Relaxed structures from a DFT study of Zr on Al's site in Al2O3 (R-3c)

They can include metastable forms and reference structures, such as a clean host or a free molecule. Learned potentials proposed many of the starting structures, and made any amorphous part.

A periodic cell (Al75O114Zr, charge -1, atomic moments summing to 1.5 μB), relaxed in r2SCAN:
190
Lattice="7.1392 9.6176 4.3319 11.8987 -1.3739 -4.3319 -4.7595 10.9915 -4.3319" pbc="T T T"
O 8.009 7.821 -7.645
O 5.143 9.751 -7.636
O 8.259 11.265 -7.636
Zr 7.134 9.618 -6.929
Al 7.15 6.844 -6.253
Al 4.732 10.997 -6.247
Al 9.54 11.013 -6.248
O 8.796 4.216 -5.402
O 6.21 5.476 -5.41
O 10.981 5.489 -5.42
O 8.803 6.739 -5.402
O 4.02 6.751 -5.409
O 11.179 8.348 -5.41
O 1.644 8.35 -5.419
O 3.813 9.614 -5.399
O 1.633 10.88 -5.402
O 11.189 10.882 -5.408
O 4.015 12.492 -5.408
O 8.799 12.497 -5.399
O 6.215 13.75 -5.408
O 10.985 13.751 -5.401
O 8.789 15.007 -5.419
O 6.398 8.258 -5.306
O 8.687 9.655 -5.308
O 6.328 10.943 -5.302
Al 7.141 4.122 -4.571
Al 11.901 4.132 -4.573
Al 0.008 8.231 -4.574
Al 4.75 8.233 -4.553
Al 9.53 8.239 -4.556
Al 2.377 12.362 -4.569
Al 7.135 12.379 -4.554
Al 11.897 12.366 -4.569
Al 9.503 16.483 -4.573
Al 11.886 1.409 -4.091
Al 4.76 5.494 -4.09
Al 9.516 5.493 -4.094
Al -2.342 9.604 -4.096
Al 2.379 9.618 -4.094
Al 7.138 9.619 -4.097
Al 11.898 9.617 -4.09
Al 4.756 13.737 -4.089
Al 9.52 13.737 -4.092
Al 11.867 17.827 -4.097
O 12.628 2.9 -3.256
O 3.107 5.385 -3.252
O 12.626 5.398 -3.255
O 0.743 6.971 -3.255
O -1.422 8.217 -3.258
O 12.817 8.239 -3.253
O 5.49 15.222 -3.252
O 8.045 16.476 -3.255
O 10.205 17.726 -3.258
O 7.958 0.063 -3.23
O 10.225 1.276 -3.246
O 7.857 2.873 -3.248
O 5.678 4.122 -3.246
O 10.437 4.126 -3.248
O 7.864 5.389 -3.246
O 5.468 6.96 -3.212
O 10.248 6.976 -3.246
O 3.297 8.243 -3.245
O 8.068 8.245 -3.224
O 0.736 9.503 -3.248
O 5.485 9.497 -3.222
O 10.274 9.498 -3.212
O -1.629 11.108 -3.249
O 3.114 11.101 -3.244
O 7.862 11.107 -3.222
O 12.627 11.099 -3.246
O 0.938 12.364 -3.248
O 5.672 12.392 -3.21
O 10.437 12.359 -3.244
O 3.108 13.628 -3.246
O 7.87 13.63 -3.245
O 12.619 13.611 -3.248
O -1.544 13.681 -3.227
O 15.001 15.101 -3.23
O 10.243 15.217 -3.247
O 12.816 16.462 -3.248
Al 14.286 2.747 -2.413
Al 4.752 2.755 -2.404
Al 9.511 2.753 -2.403
Al -2.385 6.859 -2.415
Al 2.382 6.871 -2.407
Al 7.135 6.874 -2.405
Al 11.892 6.868 -2.408
Al 0.008 10.99 -2.404
Al 4.765 10.991 -2.404
Al 9.515 10.984 -2.403
Al 14.273 10.979 -2.405
Al 2.389 15.113 -2.405
Al 7.14 15.107 -2.407
Al 11.897 15.104 -2.403
Al 9.514 19.241 -2.415
Al 4.755 0.001 -1.925
Al 2.388 4.137 -1.94
Al 7.137 4.128 -1.926
Al 11.898 4.123 -1.931
Al 0.001 8.238 -1.931
Al 4.762 8.243 -1.918
Al 9.514 8.245 -1.919
Al 14.257 8.241 -1.942
Al 2.386 12.361 -1.926
Al 7.137 12.359 -1.917
Al 11.892 12.36 -1.926
Al 16.656 12.357 -1.924
Al 0.004 16.487 -1.926
Al 4.769 16.467 -1.943
Al 9.515 16.485 -1.931
O 4.04 1.495 -1.087
O 1.472 2.776 -1.138
O 6.221 2.751 -1.081
O -0.73 4.011 -1.081
O 4.04 4.024 -1.093
O 8.787 4.015 -1.085
O 1.654 5.613 -1.087
O 6.413 5.609 -1.077
O 11.167 5.605 -1.091
O 15.922 5.602 -1.082
O 3.835 6.872 -1.078
O 8.596 6.869 -1.077
O 13.345 6.867 -1.089
O 1.649 8.132 -1.09
O 6.41 8.13 -1.07
O 11.165 8.128 -1.078
O 15.892 8.128 -1.141
O 4.03 9.726 -1.076
O 8.789 9.729 -1.069
O 13.528 9.729 -1.095
O 1.463 10.988 -1.085
O 6.215 10.989 -1.069
O 10.971 10.992 -1.076
O 15.719 10.992 -1.088
O 4.031 12.247 -1.075
O 8.787 12.253 -1.075
O 13.542 12.255 -1.081
O 1.651 13.842 -1.08
O 6.414 13.848 -1.076
O 11.165 13.845 -1.084
O 3.844 15.093 -1.095
O 8.598 15.11 -1.09
O 1.655 16.359 -1.089
O 6.415 16.365 -1.089
O 4.049 17.94 -1.144
O 6.222 19.229 -1.083
Al 2.411 17.809 -0.251
Al 2.408 1.423 -0.247
Al 4.761 5.502 -0.239
Al 9.52 5.496 -0.247
Al 2.379 9.613 -0.247
Al 7.138 9.616 -0.232
Al 11.889 9.614 -0.239
Al 16.593 9.611 -0.244
Al 4.764 13.731 -0.238
Al 9.517 13.739 -0.246
Al 4.796 2.764 0.244
Al 2.377 6.869 0.236
Al 7.141 6.867 0.244
Al 11.897 6.867 0.236
Al 4.756 10.987 0.246
Al 9.517 10.992 0.246
Al 14.241 11.015 0.243
Al 2.376 15.069 0.243
Al 7.14 15.111 0.237
O 5.51 4.25 1.08
O 3.307 5.503 1.084
O 8.064 5.487 1.071
O 5.49 6.767 1.091
O 10.255 6.752 1.067
O 3.1 8.348 1.068
O 7.865 8.355 1.088
O 12.615 8.355 1.083
O 5.682 9.617 1.089
O 10.429 9.613 1.092
O 3.099 10.877 1.072
O 7.866 10.876 1.091
O 12.598 10.889 1.08
O 5.496 12.465 1.095
O 10.25 12.482 1.074
O 3.306 13.708 1.08
O 8.06 13.747 1.07
O 5.493 14.988 1.084
Al 9.515 8.224 1.926
Al 4.746 8.253 1.926
Al 7.155 12.37 1.928
Al 7.138 9.615 2.415
O 6.222 8.243 3.273
O 8.784 9.507 3.275
O 6.409 11.086 3.286

A periodic cell (Al75O114Zr, charge -3, atomic moments summing to 1.3 μB), relaxed in r2SCAN:
190
Lattice="7.1392 9.6176 4.3319 11.8987 -1.3739 -4.3319 -4.7595 10.9915 -4.3319" pbc="T T T"
O 5.139 9.762 -7.594
O 8.257 11.307 -7.588
O 8.089 7.612 -7.366
Zr 7.206 9.508 -6.993
Al 4.745 10.981 -6.238
Al 9.539 11 -6.242
Al 7.137 6.759 -6.133
O 8.804 4.184 -5.371
O 6.19 5.426 -5.366
O 10.99 5.48 -5.404
O 4.012 6.732 -5.395
O 1.636 8.346 -5.405
O 11.185 8.338 -5.399
O 3.809 9.604 -5.387
O 1.635 10.876 -5.396
O 11.195 10.88 -5.4
O 4.022 12.479 -5.401
O 8.808 12.493 -5.385
O 6.218 13.739 -5.402
O 10.985 13.751 -5.394
O 8.78 14.999 -5.405
O 8.811 6.67 -5.294
O 6.387 8.212 -5.293
O 8.721 9.628 -5.303
O 6.351 10.912 -5.34
Al 11.906 4.129 -4.568
Al -0.02 8.253 -4.564
Al 2.385 12.353 -4.564
Al 7.133 12.354 -4.554
Al 11.888 12.361 -4.565
Al 9.498 16.475 -4.561
Al 7.151 4.088 -4.544
Al 4.744 8.217 -4.54
Al 9.543 8.213 -4.527
Al 11.891 1.423 -4.102
Al 4.754 5.472 -4.067
Al 9.523 5.472 -4.057
Al 2.378 9.609 -4.088
Al 7.146 9.595 -4.135
Al 11.899 9.61 -4.082
Al 4.761 13.737 -4.076
Al 9.509 13.727 -4.084
Al 11.881 17.817 -4.094
Al -2.441 9.648 -4.03
O 3.117 11.101 -3.25
O 10.436 12.345 -3.253
O 7.956 0.062 -3.222
O 10.237 1.27 -3.233
O 7.862 2.854 -3.232
O 12.631 2.911 -3.245
O 5.679 4.101 -3.23
O 10.44 4.118 -3.22
O 3.103 5.38 -3.243
O 7.859 5.361 -3.22
O 12.627 5.398 -3.241
O 5.464 6.938 -3.199
O 0.744 6.97 -3.244
O 10.265 6.963 -3.22
O -1.414 8.223 -3.236
O 3.294 8.23 -3.245
O 8.074 8.231 -3.223
O 12.819 8.235 -3.245
O 0.744 9.504 -3.233
O 5.487 9.482 -3.24
O 10.284 9.485 -3.205
O -1.589 11.142 -3.243
O 7.859 11.097 -3.244
O 12.631 11.09 -3.242
O 0.954 12.366 -3.238
O 5.671 12.38 -3.223
O 3.114 13.63 -3.236
O 7.857 13.628 -3.245
O 12.604 13.59 -3.236
O -1.529 13.69 -3.226
O 14.981 15.006 -3.177
O 5.487 15.223 -3.24
O 10.223 15.2 -3.225
O 12.795 16.419 -3.218
O 8.04 16.475 -3.239
O 10.209 17.717 -3.239
Al 4.753 2.745 -2.395
Al 9.517 2.736 -2.387
Al 14.291 2.742 -2.405
Al -2.399 6.865 -2.396
Al 2.384 6.87 -2.395
Al 7.136 6.872 -2.383
Al 11.898 6.868 -2.386
Al 0.02 10.992 -2.396
Al 4.777 10.974 -2.404
Al 9.505 10.969 -2.403
Al 14.278 10.968 -2.402
Al 2.39 15.12 -2.387
Al 7.127 15.101 -2.392
Al 11.872 15.079 -2.391
Al 9.518 19.236 -2.405
Al 4.744 -0.008 -1.922
Al 2.377 4.131 -1.939
Al 7.144 4.123 -1.909
Al 11.899 4.118 -1.918
Al -0.002 8.23 -1.926
Al 4.779 8.244 -1.901
Al 9.505 8.243 -1.894
Al 14.271 8.227 -1.937
Al 7.137 12.34 -1.909
Al 11.889 12.348 -1.925
Al 16.672 12.347 -1.921
Al 2.391 12.358 -1.924
Al 0.007 16.509 -1.908
Al 4.751 16.513 -1.91
Al 9.505 16.483 -1.917
O 4.082 1.517 -1.077
O 1.469 2.791 -1.12
O 6.242 2.753 -1.065
O -0.728 4.029 -1.069
O 4.043 4.028 -1.091
O 8.794 4.002 -1.067
O 1.657 5.615 -1.078
O 6.415 5.591 -1.066
O 11.171 5.595 -1.066
O 15.875 5.578 -1.067
O 8.61 6.831 -1.099
O 3.831 6.871 -1.074
O 13.345 6.862 -1.075
O 1.646 8.128 -1.081
O 6.417 8.116 -1.077
O 11.172 8.114 -1.07
O 15.894 8.131 -1.123
O 3.993 9.727 -1.122
O 8.796 9.73 -1.085
O 13.533 9.719 -1.093
O 1.462 10.986 -1.08
O 6.2 10.985 -1.096
O 10.985 10.991 -1.088
O 15.713 10.988 -1.079
O 13.54 12.243 -1.073
O 4.025 12.253 -1.081
O 8.813 12.276 -1.129
O 1.649 13.832 -1.073
O 6.412 13.847 -1.075
O 11.157 13.833 -1.076
O 3.847 15.097 -1.086
O 8.588 15.112 -1.078
O 1.657 16.351 -1.058
O 6.402 16.37 -1.071
O 4.018 17.994 -1.073
O 6.221 19.233 -1.076
Al 2.433 1.446 -0.239
Al 4.762 5.503 -0.228
Al 9.52 5.492 -0.223
Al 2.382 9.609 -0.243
Al 11.892 9.611 -0.241
Al 16.59 9.613 -0.231
Al 4.764 13.729 -0.23
Al 9.503 13.729 -0.241
Al 7.136 9.618 -0.059
Al 2.39 17.828 -0.139
Al 4.814 2.767 0.249
Al 2.38 6.866 0.249
Al 7.142 6.875 0.249
Al 4.758 10.985 0.227
Al 9.517 10.987 0.229
Al 14.242 11.003 0.247
Al 2.364 15.045 0.247
Al 11.889 6.868 0.259
Al 7.136 15.112 0.255
O 7.911 8.295 1.012
O 5.595 9.611 0.983
O 10.489 9.61 1.031
O 7.889 10.972 0.952
O 5.515 4.243 1.095
O 3.299 5.495 1.088
O 8.066 5.487 1.093
O 5.468 6.738 1.066
O 10.249 6.756 1.097
O 3.094 8.345 1.074
O 12.633 8.344 1.089
O 3.09 10.874 1.068
O 12.615 10.89 1.086
O 5.485 12.479 1.082
O 10.258 12.482 1.073
O 3.301 13.687 1.08
O 8.058 13.747 1.076
O 5.489 14.994 1.095
Al 4.793 8.29 1.875
Al 9.476 8.295 1.897
Al 7.16 12.285 1.894
O 8.982 9.693 3.018
O 6.108 8.097 3.165
O 6.365 11.159 3.243
Al 7.229 9.524 3.412

A periodic cell (Al75O114Zr, charge -2, atomic moments summing to 0.7 μB), relaxed in r2SCAN:
190
Lattice="7.1392 9.6176 4.3319 11.8987 -1.3739 -4.3319 -4.7595 10.9915 -4.3319" pbc="T T T"
O 5.179 9.725 -7.608
O 8.225 11.304 -7.554
O 8.004 7.709 -7.477
Zr 7.186 9.554 -6.962
Al 7.144 6.765 -6.172
Al 4.731 10.982 -6.231
Al 9.57 11.024 -6.232
O 8.8 4.198 -5.388
O 6.198 5.436 -5.384
O 10.985 5.489 -5.411
O 4.018 6.737 -5.403
O 1.643 8.342 -5.407
O 11.184 8.345 -5.404
O 3.816 9.6 -5.393
O 1.638 10.872 -5.4
O 11.205 10.883 -5.398
O 4.02 12.479 -5.403
O 8.813 12.499 -5.38
O 6.217 13.742 -5.406
O 10.985 13.749 -5.396
O 8.778 14.998 -5.41
O 8.809 6.701 -5.35
O 6.405 8.221 -5.315
O 8.713 9.65 -5.329
O 6.354 10.927 -5.343
Al 7.148 4.093 -4.552
Al 11.906 4.143 -4.571
Al -0.008 8.238 -4.567
Al 2.382 12.352 -4.564
Al 11.896 12.366 -4.56
Al 9.482 16.468 -4.567
Al 4.753 8.216 -4.545
Al 9.543 8.229 -4.537
Al 7.137 12.369 -4.549
Al 11.89 1.451 -4.105
Al 4.755 5.474 -4.072
Al 9.518 5.482 -4.073
Al -2.394 9.636 -4.066
Al 2.381 9.606 -4.085
Al 7.144 9.607 -4.12
Al 11.905 9.613 -4.081
Al 4.76 13.734 -4.078
Al 9.516 13.727 -4.08
Al 11.822 17.798 -4.122
O 3.118 11.097 -3.25
O 7.978 0.046 -3.226
O 10.241 1.255 -3.23
O 7.866 2.854 -3.238
O 12.632 2.916 -3.247
O 5.681 4.103 -3.235
O 10.437 4.121 -3.23
O 3.105 5.379 -3.245
O 7.86 5.369 -3.237
O 12.626 5.401 -3.247
O 5.471 6.944 -3.212
O 0.738 6.971 -3.245
O 10.259 6.969 -3.236
O -1.433 8.228 -3.239
O 3.298 8.229 -3.246
O 8.075 8.237 -3.238
O 12.819 8.235 -3.246
O 0.741 9.5 -3.236
O 5.49 9.485 -3.246
O 10.279 9.492 -3.215
O -1.602 11.135 -3.239
O 7.863 11.1 -3.243
O 12.634 11.094 -3.24
O 10.442 12.349 -3.248
O 0.948 12.362 -3.241
O 5.674 12.379 -3.222
O 3.112 13.623 -3.239
O 7.862 13.628 -3.243
O 12.613 13.602 -3.238
O -1.543 13.681 -3.222
O 14.987 15.046 -3.205
O 5.487 15.219 -3.243
O 10.23 15.206 -3.231
O 8.039 16.471 -3.243
O 12.799 16.457 -3.225
O 10.197 17.72 -3.245
Al 4.754 2.743 -2.397
Al 9.517 2.738 -2.39
Al 14.285 2.751 -2.401
Al -2.384 6.852 -2.402
Al 2.385 6.867 -2.398
Al 7.138 6.874 -2.391
Al 11.893 6.871 -2.393
Al 0.023 10.988 -2.396
Al 4.777 10.974 -2.4
Al 9.509 10.973 -2.398
Al 14.278 10.967 -2.399
Al 2.389 15.108 -2.396
Al 7.128 15.098 -2.394
Al 11.879 15.091 -2.393
Al 9.508 19.232 -2.401
Al 4.743 -0.012 -1.919
Al 2.377 4.125 -1.936
Al 7.143 4.122 -1.915
Al 11.895 4.123 -1.923
Al 0 8.235 -1.926
Al 4.779 8.242 -1.903
Al 9.504 8.246 -1.899
Al 14.27 8.224 -1.941
Al 7.139 12.338 -1.905
Al 16.672 12.346 -1.922
Al 2.393 12.352 -1.924
Al 11.892 12.351 -1.921
Al -0.002 16.496 -1.922
Al 4.756 16.498 -1.921
Al 9.506 16.478 -1.918
O 4.068 1.507 -1.075
O 6.236 2.749 -1.07
O 1.467 2.771 -1.105
O -0.726 4.04 -1.07
O 4.04 4.021 -1.088
O 8.791 4.001 -1.073
O 1.657 5.613 -1.08
O 6.414 5.592 -1.072
O 11.168 5.598 -1.075
O 15.876 5.576 -1.074
O 8.608 6.833 -1.105
O 3.835 6.869 -1.075
O 13.342 6.861 -1.079
O 1.648 8.127 -1.083
O 6.418 8.117 -1.078
O 11.168 8.118 -1.074
O 15.9 8.119 -1.12
O 4.003 9.725 -1.117
O 8.796 9.729 -1.081
O 13.537 9.716 -1.088
O 1.465 10.983 -1.081
O 6.208 10.982 -1.085
O 10.985 10.989 -1.082
O 15.714 10.99 -1.077
O 4.028 12.249 -1.08
O 13.541 12.243 -1.073
O 8.81 12.271 -1.117
O 1.653 13.827 -1.072
O 6.415 13.844 -1.075
O 11.162 13.837 -1.077
O 3.845 15.094 -1.086
O 8.591 15.109 -1.077
O 1.646 16.331 -1.071
O 6.404 16.365 -1.074
O 4.018 17.976 -1.084
O 6.233 19.215 -1.075
Al 2.432 1.439 -0.216
Al 4.763 5.5 -0.235
Al 9.518 5.489 -0.232
Al 2.386 9.607 -0.244
Al 11.891 9.609 -0.237
Al 16.581 9.613 -0.232
Al 4.769 13.723 -0.235
Al 9.509 13.728 -0.24
Al 2.39 17.754 -0.186
Al 7.142 9.613 -0.057
Al 4.81 2.763 0.246
Al 2.383 6.867 0.246
Al 7.144 6.87 0.243
Al 4.762 10.979 0.232
Al 9.517 10.986 0.233
Al 14.244 11.001 0.249
Al 2.372 15.034 0.248
Al 11.888 6.866 0.252
Al 7.14 15.106 0.251
O 7.907 8.289 1.02
O 5.608 9.61 1.007
O 7.901 10.948 0.994
O 5.511 4.239 1.09
O 3.301 5.494 1.086
O 8.064 5.479 1.087
O 5.478 6.739 1.078
O 10.249 6.749 1.089
O 3.101 8.344 1.075
O 12.628 8.343 1.087
O 10.474 9.609 1.053
O 3.094 10.872 1.073
O 12.616 10.883 1.09
O 5.487 12.478 1.081
O 10.259 12.48 1.077
O 3.305 13.692 1.086
O 8.06 13.742 1.081
O 5.491 14.991 1.089
Al 4.802 8.281 1.88
Al 9.477 8.27 1.888
Al 7.158 12.293 1.889
O 8.976 9.591 3.127
O 6.14 8.099 3.232
O 6.346 11.185 3.242
Al 7.194 9.577 3.393

A periodic cell (Al75O114Zr, atomic moments summing to 0.8 μB), relaxed in r2SCAN:
190
Lattice="7.1392 9.6176 4.3319 11.8987 -1.3739 -4.3319 -4.7595 10.9915 -4.3319" pbc="T T T"
O 8.014 7.886 -7.619
O 5.233 9.728 -7.625
O 8.206 11.192 -7.626
Zr 7.081 9.591 -6.899
Al 9.562 11.033 -6.252
Al 7.158 6.802 -6.242
Al 4.689 11.031 -6.22
O 8.797 4.222 -5.405
O 6.211 5.465 -5.409
O 10.983 5.493 -5.419
O 8.805 6.742 -5.402
O 4.027 6.751 -5.411
O 1.653 8.351 -5.418
O 11.171 8.354 -5.414
O 3.827 9.613 -5.403
O 8.64 9.655 -5.362
O 1.644 10.88 -5.406
O 11.187 10.885 -5.407
O 4.006 12.504 -5.401
O 8.795 12.492 -5.403
O 10.982 13.748 -5.404
O 6.213 13.752 -5.411
O 8.787 15.004 -5.417
O 6.417 8.242 -5.319
O 6.33 10.944 -5.329
Al 7.144 4.113 -4.564
Al 11.904 4.14 -4.575
Al 0.017 8.227 -4.574
Al 9.526 8.244 -4.558
Al 2.367 12.369 -4.558
Al 7.134 12.389 -4.552
Al 11.9 12.37 -4.564
Al 9.494 16.478 -4.574
Al 4.751 8.225 -4.548
Al 11.901 1.431 -4.108
Al 4.76 5.486 -4.085
Al 9.518 5.495 -4.09
Al -2.321 9.596 -4.118
Al 2.38 9.619 -4.087
Al 7.128 9.622 -4.073
Al 11.9 9.619 -4.088
Al 4.753 13.746 -4.082
Al 9.522 13.738 -4.089
Al 11.838 17.807 -4.129
O 12.632 2.895 -3.253
O 12.627 5.397 -3.253
O 0.743 6.973 -3.254
O -1.423 8.219 -3.258
O 12.818 8.243 -3.251
O 8.052 16.48 -3.253
O 10.216 17.734 -3.256
O 8.001 0.041 -3.23
O 10.245 1.253 -3.236
O 7.867 2.864 -3.245
O 5.683 4.117 -3.243
O 10.441 4.125 -3.25
O 3.109 5.384 -3.249
O 7.866 5.387 -3.246
O 5.473 6.963 -3.219
O 10.247 6.98 -3.247
O 3.299 8.243 -3.245
O 8.066 8.25 -3.234
O 0.734 9.505 -3.248
O 5.483 9.499 -3.229
O 10.258 9.505 -3.233
O -1.645 11.106 -3.246
O 3.112 11.103 -3.244
O 7.862 11.107 -3.234
O 12.628 11.102 -3.244
O 0.928 12.366 -3.245
O 5.673 12.388 -3.219
O 10.439 12.362 -3.245
O 3.105 13.63 -3.241
O 7.87 13.631 -3.245
O 12.623 13.62 -3.246
O -1.581 13.667 -3.233
O 15.006 15.134 -3.234
O 5.491 15.225 -3.249
O 10.248 15.223 -3.249
O 12.829 16.49 -3.241
Al 4.755 2.753 -2.403
Al 9.519 2.76 -2.402
Al 14.286 2.759 -2.409
Al -2.37 6.857 -2.412
Al 2.383 6.87 -2.405
Al 7.136 6.872 -2.403
Al 11.893 6.872 -2.408
Al 0.005 10.989 -2.404
Al 4.761 10.994 -2.399
Al 9.517 10.99 -2.402
Al 14.273 10.984 -2.404
Al 2.388 15.115 -2.403
Al 7.14 15.109 -2.405
Al 11.897 15.107 -2.401
Al 9.506 19.232 -2.408
Al 4.76 0.002 -1.927
Al 2.387 4.135 -1.936
Al 7.138 4.126 -1.921
Al 11.897 4.128 -1.929
Al 0.004 8.242 -1.929
Al 4.761 8.243 -1.913
Al 9.517 8.246 -1.919
Al 14.261 8.241 -1.937
Al 2.383 12.364 -1.919
Al 7.137 12.362 -1.916
Al 11.895 12.362 -1.922
Al 16.656 12.362 -1.927
Al 0.005 16.483 -1.928
Al 4.771 16.47 -1.939
Al 9.517 16.481 -1.927
O 4.04 1.491 -1.084
O 1.466 2.771 -1.118
O 6.218 2.752 -1.077
O -0.729 4.015 -1.08
O 4.037 4.02 -1.087
O 8.788 4.018 -1.082
O 1.654 5.613 -1.086
O 6.412 5.61 -1.076
O 11.168 5.609 -1.089
O 15.918 5.599 -1.087
O 3.836 6.872 -1.076
O 8.596 6.872 -1.08
O 13.348 6.867 -1.087
O 1.651 8.134 -1.087
O 6.411 8.133 -1.073
O 11.168 8.132 -1.082
O 15.904 8.124 -1.117
O 4.031 9.727 -1.075
O 8.789 9.73 -1.074
O 13.54 9.728 -1.086
O 1.46 10.99 -1.082
O 6.216 10.989 -1.072
O 10.973 10.991 -1.079
O 15.726 10.995 -1.083
O 4.031 12.249 -1.074
O 8.787 12.252 -1.077
O 13.546 12.251 -1.078
O 1.651 13.846 -1.077
O 6.414 13.848 -1.076
O 11.166 13.846 -1.082
O 3.843 15.1 -1.089
O 8.6 15.109 -1.088
O 1.654 16.365 -1.083
O 6.418 16.367 -1.087
O 4.053 17.947 -1.128
O 6.232 19.227 -1.086
Al 2.403 1.408 -0.253
Al 16.604 9.622 -0.253
Al 4.761 5.501 -0.24
Al 9.52 5.499 -0.246
Al 2.379 9.616 -0.244
Al 7.14 9.616 -0.233
Al 11.892 9.616 -0.241
Al 4.765 13.734 -0.239
Al 9.518 13.737 -0.243
Al 2.419 17.812 -0.248
Al 4.784 2.764 0.244
Al 2.379 6.871 0.238
Al 7.142 6.867 0.244
Al 11.897 6.869 0.236
Al 4.757 10.988 0.246
Al 9.519 10.992 0.245
Al 14.251 11.007 0.245
Al 2.379 15.076 0.244
Al 7.143 15.11 0.238
O 5.503 4.247 1.084
O 3.307 5.504 1.084
O 8.065 5.49 1.077
O 5.493 6.767 1.094
O 10.255 6.754 1.069
O 3.102 8.352 1.074
O 7.865 8.354 1.09
O 12.621 8.354 1.082
O 5.685 9.619 1.095
O 10.436 9.615 1.088
O 3.103 10.878 1.082
O 7.868 10.876 1.094
O 12.611 10.885 1.084
O 5.495 12.466 1.096
O 10.25 12.479 1.079
O 3.307 13.716 1.084
O 8.062 13.744 1.075
O 5.495 14.99 1.085
Al 9.52 8.23 1.916
Al 4.75 8.251 1.913
Al 7.152 12.369 1.921
Al 7.146 9.613 2.417
O 6.227 8.246 3.292
O 8.799 9.503 3.263
O 6.412 11.089 3.292

A periodic cell (Al31O48Zr, charge +1), relaxed in HSE06:
80
Lattice="-4.7595 -8.2436 0 -9.5189 0 0 -4.7595 -2.7479 -8.6638" pbc="T T T"
Al -9.53 -8.175 -8.465
Al -7.19 -4.17 -8.464
Al -11.828 -4.146 -8.465
Al -14.276 -8.244 -8.423
O -13.388 -9.605 -7.573
O -8.516 -9.457 -7.607
O -11.162 -8.38 -7.573
O -15.898 -8.333 -7.574
O -13.542 -6.795 -7.573
O -8.781 -6.736 -7.594
O -10.958 -5.515 -7.594
O -6.195 -5.482 -7.574
O -13.444 -4.383 -7.608
O -8.81 -4.238 -7.594
O -11.19 -2.627 -7.573
O -6.587 -2.649 -7.608
Zr -4.758 -2.753 -6.896
Al -11.883 -6.872 -6.742
Al -7.143 -6.86 -6.742
Al -9.522 -2.761 -6.741
Al -9.516 -5.496 -6.257
Al -16.581 -9.563 -6.23
Al -11.982 -9.581 -6.23
Al -14.265 -5.59 -6.229
O -14.979 -9.731 -5.397
O -10.304 -9.716 -5.379
O -12.639 -8.112 -5.397
O -7.869 -8.127 -5.41
O -15.21 -6.893 -5.397
O -10.44 -6.873 -5.421
O -12.617 -5.612 -5.409
O -7.862 -5.61 -5.421
O -5.471 -4.072 -5.378
O -10.248 -4.009 -5.421
O -8.064 -2.755 -5.409
O -12.776 -2.705 -5.38
Al -9.522 -8.23 -4.566
Al -11.882 -4.126 -4.565
Al -7.148 -4.136 -4.565
Al -14.276 -8.245 -4.55
Al -11.896 -6.865 -4.083
Al -7.143 -6.874 -4.084
Al -9.51 -2.752 -4.084
Al -4.757 -2.749 -4.051
O -8.794 -6.981 -3.254
O -11.164 -5.379 -3.253
O -8.592 -4.129 -3.254
O -3.826 -4.118 -3.254
O -6.407 -2.872 -3.254
O -4.038 -1.257 -3.255
O -10.984 -8.238 -3.235
O -6.21 -8.246 -3.239
O -13.55 -6.985 -3.238
O -6.409 -5.397 -3.236
O -11.155 -2.855 -3.236
O -8.789 -1.258 -3.239
Al -9.516 -5.497 -2.414
Al -4.748 -5.496 -2.423
Al -7.141 -1.384 -2.424
Al -2.382 -1.368 -2.424
Al -14.276 -8.245 -1.924
Al -9.523 -8.24 -1.936
Al -11.889 -4.119 -1.936
Al -7.138 -4.131 -1.936
O -7.878 -8.365 -1.108
O -10.24 -6.758 -1.087
O -12.818 -5.482 -1.108
O -8.064 -5.494 -1.087
O -10.246 -4.243 -1.088
O -5.485 -4.233 -1.095
O -7.854 -2.646 -1.108
O -3.11 -2.638 -1.094
O -5.677 -1.378 -1.095
O -12.639 -8.353 -1.042
O -5.484 -6.776 -1.042
O -10.426 -1.365 -1.042
Al -7.181 -6.867 -0.264
Al -11.871 -6.836 -0.265
Al -9.5 -2.791 -0.264
Al -4.757 -2.75 -0.248
